SnMo3S5Te3 (P3m1)

This crystal was modelled from ZrMo3S5Te3 (P3m1; itself made from MoS2 by substitution) by replacing Zr by Sn.

r2SCAN+D3(BJ): meta-GGA DFT, gave the structure
HSE06+D3(BJ): hybrid DFT, relaxed for itself

Computing times, on virtual CPUs of a shared AMD EPYC server
Method | k-points | One run
r2SCAN+D3(BJ) | 11×11×1 | 59 s on 1 CPU
r2SCAN | 11×11×1 | 48 s on 1 CPU
HSE06+D3(BJ) | 10×10×1 | 92 s on 4 CPUs
One run is the wall time to compute the 12-atom cell from scratch, at fixed geometry with those k-points, plus any analysis of its bands, orbitals and charges, which differs between methods.

A machine-learned potential finds that this structure, once disturbed, distorts and gains at least 14 meV per atom. The formation energy's elemental references include the S8 molecule. HSE06+D3(BJ): In tests on layered crystals, this functional made a layer's own lattice about 1% too small, and put the layers about 3% too close. HSE06+D3(BJ) tends to make a metal's bands too wide and its moments too large, so a GGA is often nearer to measurement. The density of states is a broadened average over interpolated bands, and can be 20% or more from the value at the Fermi level itself.

Trigonal, P3m1 (No. 156), with a = 3.321 Å, c = 27.839 Å
S 1c (2/3, 1/3, 0.3142), 1b (1/3, 2/3, 0.2074), 1b (1/3, 2/3, 0.0991), 1c (2/3, 1/3, 0.7846), 1b (1/3, 2/3, 0.5490)
Sn 1b (1/3, 2/3, 0.8430)
Mo 1c (2/3, 1/3, 0.1535), 1b (1/3, 2/3, 0.3666), 1c (2/3, 1/3, 0.6017)
Te 1c (2/3, 1/3, 0.4352), 1b (1/3, 2/3, 0.6704), 1c (2/3, 1/3, 0.9753)

Property | Method and value
Formation energy (eV/atom) | r2SCAN+D3(BJ) gives −0.554, HSE06+D3(BJ) gives −0.568
Volume per atom (Å³) | r2SCAN+D3(BJ) gives 22.16, HSE06+D3(BJ) gives 20.28
Bulk modulus (GPa) | HSE06+D3(BJ) gives 53
Density of states within 0.4 eV of E_F (states/eV per atom) | r2SCAN+D3(BJ) gives 0.19, HSE06+D3(BJ) gives 0.15

It has no band gap in r2SCAN+D3(BJ), and the states at the Fermi level are mainly Te p and S p. It has none in HSE06+D3(BJ) either. With 14×14×2 k-points in place of 11×11×1, r2SCAN+D3(BJ) gives a density of states within 0.4 eV of E_F of 0.22 states/eV per atom.

At 0 K, r2SCAN+D3(BJ) finds no imaginary vibration at the zone centre.